NbPtGa (F-43m)

The starting structure is a calculated one from the Alexandria database (agm005681479).

How was it computed?
Structure relaxed by r2SCAN in the program VASP. Also run on that structure: G0W0@r2SCAN (VASP).

Computing times, on virtual CPUs of a shared Intel Xeon server
Method | k-points | One run
r2SCAN (VASP) | 9×9×9 | not given
r2SCAN-L (VASP) | 9×9×9 | not given
SCAN (GPAW) | 9×9×9 | 50 s on 2 CPUs
HSE06 (VASP) | 4×4×4 | not given
G0W0@r2SCAN (VASP) | 6×6×6 | not given
QSGW (VASP) | 4×4×4 | not given
RPA@r2SCAN (VASP) | n/a | not given
PBEsol+DMFT (w2dynamics) | 18×18×18 | not given
One run is the wall time to compute the 3-atom cell from scratch, at fixed geometry with those k-points, plus any analysis of its bands, orbitals and charges, which differs between methods. Semilocal runs correct the energies, forces and stresses of HSE06 (VASP) for a coarse k-mesh, and a single run's time leaves them out. The RPA's time for a cell covers about twenty starts of its program, on the primitive cell and several k-meshes, which count as one run. DMFT's k-points and times are for primitive cells, which can have fewer atoms, and one run covers its bands and all the iterations of its loop.

The G0W0@r2SCAN gap is rough, as its basis and k-mesh aren't fully converged. Spin-orbit coupling is left out of the gap, though the crystal holds Pt. A mobility here is the drift mobility that phonons alone allow, with no impurities, defects or alloy disorder; a Hall mobility can be 0.6 to 2 times that. It is from the Boltzmann equation at the r2SCAN geometry, with bands fitted to a separate HSE06 run and spin–orbit coupling added. The phonons and couplings are PBEsol's, as the program for them takes no meta-GGA. The phonons are adjusted to match the speeds of sound and zone-centre vibrations of r2SCAN (VASP), and PBEsol's permittivity is lowered by a rule tuned to measured ones. In tests with r2SCAN the mobility was 0.7 to 1.2 times the highest measured one for the purest crystals (Si, Ge, GaAs and InP). Across 33 crystals this ratio was typically 1.3, as it was with PBEsol, and between 0.8 and 5 in four cases out of five. A change of under about 10% can be numerical.

Where are the atoms?
{"space_group": "F-43m (No. 216)", "abc_angstrom": [6.026, 6.026, 6.026], "angles": [90, 90, 90], "sites": [["Ga", "4b", 0, 0, 0.5], ["Nb", "4a", 0, 0, 0], ["Pt", "4c", 0.25, 0.25, 0.25]]}

What does the calculation predict?
Property | r2SCAN | G0W0@r2SCAN
Band gap (eV) | 0.72 | 1.01
Formation energy (eV/atom) | −0.731 | n/a
Volume per atom (Å³) | 18.24 | n/a
Electron mobility at 300 K (mean over directions), in cm²/(V s) | 1402 | n/a

In r2SCAN the valence edge is mainly Pt p and Ga p; the conduction edge is mainly Nb d. QSGW tends to overestimate gaps. The self-consistent QSGW in the program VASP gives a band gap of 0.91 eV. SCAN in the program GPAW disagrees on the formation energy, giving −0.936 eV/atom. All-electron LDA in the program Elk disagrees on the band gap, giving 0.45 eV. Dynamical mean-field theory (PBEsol+DMFT in w2dynamics; U = 3 eV and J = 0.48 eV on Nb d) describes the paramagnet at 600 K. Such results depend on U and J, and a gap is typically 0.6 eV off. The paramagnet is an insulator, whose states are 50% Nb d just below the gap and 76% just above. It has a gap of about 0.5 eV and no large unscreened d moment.

What is known of its stability?
At 0 K, r2SCAN finds no imaginary vibration at the zone centre. The RPA's numerical error is about 5 meV per atom in a crystal with a clear gap and 15 in one without, or at times three times that, so it doesn't resolve smaller differences. In RPA@r2SCAN (VASP), at the r2SCAN geometry, this crystal's formation energy from the elements is −0.631 eV/atom.